Orthorhombic Mg2Rh from first principles

The starting structure is a calculated one from the Alexandria database (agm003201016).

Method
Our DFT code relaxed the cell in r2SCAN, with our DFT code's soft PAW datasets, plane waves to 500 eV, Gaussian smearing of 0.1 eV. A copy was also relaxed with PBEsol (our DFT code) and the machine-learned potential PET-OMAD-S.

Computing times, on virtual CPUs of a shared AMD EPYC server
Method | k-points | One run
r2SCAN (our DFT code) | 12×9×12 | 97 s on 1 CPU
r2SCAN (VASP) | 12×9×12 | not given
PBEsol (our DFT code) | 12×9×12 | 53 s on 1 CPU
r2SCAN+rVV10 (VASP) | 12×9×12 | not given
HSE06 (our DFT code) | 11×9×11 | 88 s on 12 CPUs
HISS (our DFT code) | 11×9×11 | 68 s on 12 CPUs
PET-OMAD-S | n/a | under 1 s on 1 CPU
One run is the wall time to compute the 6-atom cell from scratch, at fixed geometry with those k-points, plus any analysis of its bands, orbitals and charges, which differs between methods.

The density of states is a broadened average over interpolated bands, and can be 20% or more from the value at the Fermi level itself.

Structure
The crystal is orthorhombic (Cmcm). Its primitive cell in extended XYZ format, in Å:
6
Lattice="3.2056 0 0 0 0 4.4833 1.6028 -6.8015 0" pbc="T T T"
Mg 1.603 -5.938 3.362
Mg 3.206 -0.863 1.121
Mg 3.206 -3.484 3.362
Mg 1.603 -3.318 1.121
Rh 1.603 -1.373 3.362
Rh 3.206 -5.428 1.121

Properties
Formation energy (eV/atom): r2SCAN gives −0.397, PBEsol gives −0.340, PET-OMAD-S gives −0.341
Volume per atom (Å³): r2SCAN gives 16.29, PBEsol gives 16.15, PET-OMAD-S gives 16.20
Bulk modulus (GPa): PBEsol gives 90, PET-OMAD-S gives 86
Density of states at E_F (states/eV per atom): r2SCAN gives 0.27, PBEsol gives 0.28
Shear modulus (GPa): PBEsol gives 44, PET-OMAD-S gives 40
Debye temperature from elasticity (K): PBEsol gives 382, PET-OMAD-S gives 366
Highest phonon at Γ (cm⁻¹): PBEsol gives 394, PET-OMAD-S gives 394

It has no band gap in r2SCAN. It has none in HSE06 or HISS either.

Stability
At 0 K, PBEsol finds no imaginary vibration at the zone centre.